Relaxed structures: Hf2TiSe6

Biaxial strain was applied to Hf2TiSe6 in the (0001) plane. Positive strain is tensile. The atoms and the rest of the lattice relaxed, so that the only stress is the imposed one.

Hf2TiSe6 (R-3), -3% biaxial strain in the (0001) plane, relaxed in r2SCAN+D3(BJ):
{"group": "R-3", "cell": {"a": 6.196, "c": 18.69}, "sites": [["Hf", "6c", 0, 0, 0.3332], ["Se", "18f", 0.0003, 0.6766, 0.085], ["Ti", "3a", 0, 0, 0]]}

Hf2TiSe6 (R-3), -3% biaxial strain in the (0001) plane, relaxed in rVV10:
{"group": "R-3", "cell": {"a": 6.267, "c": 18.793}, "sites": [["Hf", "6c", 0, 0, 0.3332], ["Se", "18f", 0.0003, 0.3237, 0.0863], ["Ti", "3a", 0, 0, 0]]}

Hf2TiSe6 (R-3), -3% biaxial strain in the (0001) plane, relaxed in HSE06+D3(BJ):
{"group": "R-3", "cell": {"a": 6.109, "c": 17.957}, "sites": [["Hf", "6c", 0, 0, 0.3331], ["Se", "18f", 0.0006, 0.3224, 0.0889], ["Ti", "3a", 0, 0, 0]]}

Hf2TiSe6 (R-3), -1.5% biaxial strain in the (0001) plane, relaxed in r2SCAN+D3(BJ):
{"group": "R-3", "cell": {"a": 6.291, "c": 18.562}, "sites": [["Hf", "6c", 0, 0, 0.3332], ["Se", "18f", 0.0003, 0.6767, 0.0843], ["Ti", "3a", 0, 0, 0]]}

Hf2TiSe6 (R-3), -1.5% biaxial strain in the (0001) plane, relaxed in rVV10:
{"group": "R-3", "cell": {"a": 6.364, "c": 18.622}, "sites": [["Hf", "6c", 0, 0, 0.3332], ["Se", "18f", 0.0003, 0.3236, 0.0858], ["Ti", "3a", 0, 0, 0]]}

Hf2TiSe6 (R-3), -1.5% biaxial strain in the (0001) plane, relaxed in HSE06+D3(BJ):
{"group": "R-3", "cell": {"a": 6.204, "c": 17.86}, "sites": [["Hf", "6c", 0, 0, 0.3331], ["Se", "18f", 0.0007, 0.6783, 0.0881], ["Ti", "3a", 0, 0, 0]]}

Hf2TiSe6 (R-3), +1.5% biaxial strain in the (0001) plane, relaxed in r2SCAN+D3(BJ):
{"group": "R-3", "cell": {"a": 6.483, "c": 18.303}, "sites": [["Hf", "6c", 0, 0, 0.3332], ["Se", "18f", 0.0003, 0.6766, 0.083], ["Ti", "3a", 0, 0, 0]]}

Hf2TiSe6 (R-3), +1.5% biaxial strain in the (0001) plane, relaxed in rVV10:
{"group": "R-3", "cell": {"a": 6.558, "c": 18.287}, "sites": [["Hf", "6c", 0, 0, 0.3332], ["Se", "18f", 0.0003, 0.3237, 0.0847], ["Ti", "3a", 0, 0, 0]]}

Hf2TiSe6 (R-3), +1.5% biaxial strain in the (0001) plane, relaxed in HSE06+D3(BJ):
{"group": "R-3", "cell": {"a": 6.393, "c": 17.646}, "sites": [["Hf", "6c", 0, 0, 0.3331], ["Se", "18f", 0.0007, 0.6784, 0.0866], ["Ti", "3a", 0, 0, 0]]}

Hf2TiSe6 (R-3), +3% biaxial strain in the (0001) plane, relaxed in r2SCAN+D3(BJ):
{"group": "R-3", "cell": {"a": 6.579, "c": 18.164}, "sites": [["Hf", "6c", 0, 0, 0.3332], ["Se", "18f", 0.0003, 0.6764, 0.0823], ["Ti", "3a", 0, 0, 0]]}

Hf2TiSe6 (R-3), +3% biaxial strain in the (0001) plane, relaxed in rVV10:
{"group": "R-3", "cell": {"a": 6.654, "c": 18.122}, "sites": [["Hf", "6c", 0, 0, 0.3332], ["Se", "18f", 0.0003, 0.6764, 0.0841], ["Ti", "3a", 0, 0, 0]]}

Hf2TiSe6 (R-3), +3% biaxial strain in the (0001) plane, relaxed in HSE06+D3(BJ):
{"group": "R-3", "cell": {"a": 6.487, "c": 17.526}, "sites": [["Hf", "6c", 0, 0, 0.3331], ["Se", "18f", 0.0007, 0.6783, 0.0859], ["Ti", "3a", 0, 0, 0]]}

Hf2TiSe6 (R-3), +3% biaxial strain in the (0001) plane, other dimensions held, relaxed in r2SCAN+D3(BJ):
{"group": "R-3", "cell": {"a": 6.579, "c": 18.429}, "sites": [["Hf", "6c", 0, 0, 0.3332], ["Se", "18f", 0.0003, 0.6764, 0.0813], ["Ti", "3a", 0, 0, 0]]}

Hf2TiSe6 (R-3), +3% biaxial strain in the (0001) plane, other dimensions held, relaxed in rVV10:
{"group": "R-3", "cell": {"a": 6.654, "c": 18.455}, "sites": [["Hf", "6c", 0, 0, 0.3333], ["Se", "18f", 0.0002, 0.6763, 0.0829], ["Ti", "3a", 0, 0, 0]]}

Hf2TiSe6 (R-3), +3% biaxial strain in the (0001) plane, other dimensions held, relaxed in HSE06+D3(BJ):
{"group": "R-3", "cell": {"a": 6.487, "c": 17.761}, "sites": [["Hf", "6c", 0, 0, 0.3331], ["Se", "18f", 0.0006, 0.6782, 0.085], ["Ti", "3a", 0, 0, 0]]}
